ZrNbSi2Bi2 (P4mm)

This crystal was modelled from ZrNbSi2As2 (P4mm) by replacing As by Bi.

Structure relaxed by PBEsol in the program VASP. Also run on that structure: the hybrid HSE06 (VASP). Relaxed separately: the machine-learned potential PET-OMAD-S and r2SCAN (VASP).

Computing times, on virtual CPUs of a shared Intel Xeon server
Method | k-points | One run
PBEsol (VASP) | 10×10×5 | not given
r2SCAN (VASP) | 10×10×5 | not given
MS-PBEl (VASP) | 10×10×5 | not given
HSE06 (VASP) | 10×10×4 | not given
M06-SX (VASP) | 10×10×4 | not given
PET-OMAD-S | n/a | under 1 s on 1 CPU
PBEsol+DMFT (w2dynamics) | 10×10×4 | 9.3 min on 8 CPUs
One run is the wall time to compute the 6-atom cell from scratch, at fixed geometry with those k-points, plus any analysis of its bands, orbitals and charges, which differs between methods. HSE06 (VASP) takes its exact exchange from every second k-point along each axis. M06-SX (VASP) takes its exact exchange from every second k-point along each axis. DMFT's k-points and times are for primitive cells, which can have fewer atoms, and one run covers its bands and all the iterations of its loop.

HSE06 tends to make a metal's bands too wide and its moments too large, so a GGA is often nearer to measurement. The density of states is a broadened average over interpolated bands, and can be 20% or more from the value at the Fermi level itself.

data_ZrNbSi2Bi2
_symmetry_space_group_name_H-M 'P4mm'
_symmetry_Int_Tables_number 99
_cell_length_a 3.736
_cell_length_b 3.736
_cell_length_c 8.604
_cell_angle_alpha 90
_cell_angle_beta 90
_cell_angle_gamma 90
loop_
_atom_site_label
_atom_site_fract_x
_atom_site_fract_y
_atom_site_fract_z
Si1 0 0.5 0.7334
Bi1 0 0 0.365
Bi2 0.5 0.5 0.1267
Zr1 0 0 0.9737
Nb1 0.5 0.5 0.51

Property | PBEsol | HSE06 | PET-OMAD-S | r2SCAN
Formation energy (eV/atom) | −0.394 | n/a | −0.407 | −0.322
Volume per atom (Å³) | 20.02 | n/a | 20.03 | 20.55
Bulk modulus (GPa) | 115 | n/a | 111 | 109
Density of states at E_F (states/eV per atom) | 0.30 | 0.23 | n/a | 0.31
Shear modulus (GPa) | 82 | n/a | 73 | 77
Debye temperature from elasticity (K) | 364 | n/a | 345 | 355
Highest phonon at Γ (cm⁻¹) | 330 | n/a | 333 | 329

It has no band gap in PBEsol, and the states at the Fermi level are mainly Nb d and Zr d. It has none in HSE06 or M06-SX either. Dynamical mean-field theory (PBEsol+DMFT in w2dynamics; U = 3 eV and J = 0.48 eV on Nb d) describes the paramagnet at 600 K. Such results depend on U and J. The paramagnet is a Fermi liquid. It has a mass enhancement of 1.0 and no large unscreened d moment.

At 0 K, PBEsol finds no imaginary vibration at the zone centre.